Relaxed structures: InGaNAs

In InGaNAs, every In atom was replaced by Al or Sb. Each began in the structure of InGaNAs, and the atoms and the lattice relaxed within its symmetry.

InGaNAs (R3m), unstable to distortion according to a learned potential, relaxed in PBEsol (VASP):
{"group": "R3m", "cell": {"a": 3.381, "c": 18.994}, "sites": [["As", "3a", 0, 0, 0.757], ["Ga", "3a", 0, 0, 0.5185], ["In", "3a", 0, 0, 0.9835], ["N", "3a", 0, 0, 0.241]]}

InGaNAs (R3m), unstable to distortion according to a learned potential, relaxed in PBE (SIESTA):
{"group": "R3m", "cell": {"a": 3.456, "c": 19.415}, "sites": [["As", "3a", 0, 0, 0.2431], ["Ga", "3a", 0, 0, 0.4811], ["In", "3a", 0, 0, 0.0167], ["N", "3a", 0, 0, 0.7591]]}

AlGaNAs (R3m), unstable to distortion according to a learned potential, relaxed in PBEsol (VASP):
{"group": "R3m", "cell": {"a": 3.064, "c": 26.408}, "sites": [["Al", "3a", 0, 0, 0.9603], ["As", "3a", 0, 0, 0.7478], ["Ga", "3a", 0, 0, 0.5007], ["N", "3a", 0, 0, 0.2912]]}

AlGaNAs (R3m), unstable to distortion according to a learned potential, relaxed in PBE (SIESTA):
{"group": "R3m", "cell": {"a": 3.1, "c": 27.662}, "sites": [["Al", "3a", 0, 0, 0.0397], ["As", "3a", 0, 0, 0.2522], ["Ga", "3a", 0, 0, 0.4995], ["N", "3a", 0, 0, 0.7087]]}

SbGaNAs (R3m), unstable to distortion according to a learned potential, relaxed in PBE (SIESTA):
{"group": "R3m", "cell": {"a": 3.381, "c": 26.354}, "sites": [["As", "3a", 0, 0, 0.2512], ["Ga", "3a", 0, 0, 0.4639], ["N", "3a", 0, 0, 0.7956], ["Sb", "3a", 0, 0, 0.9892]]}
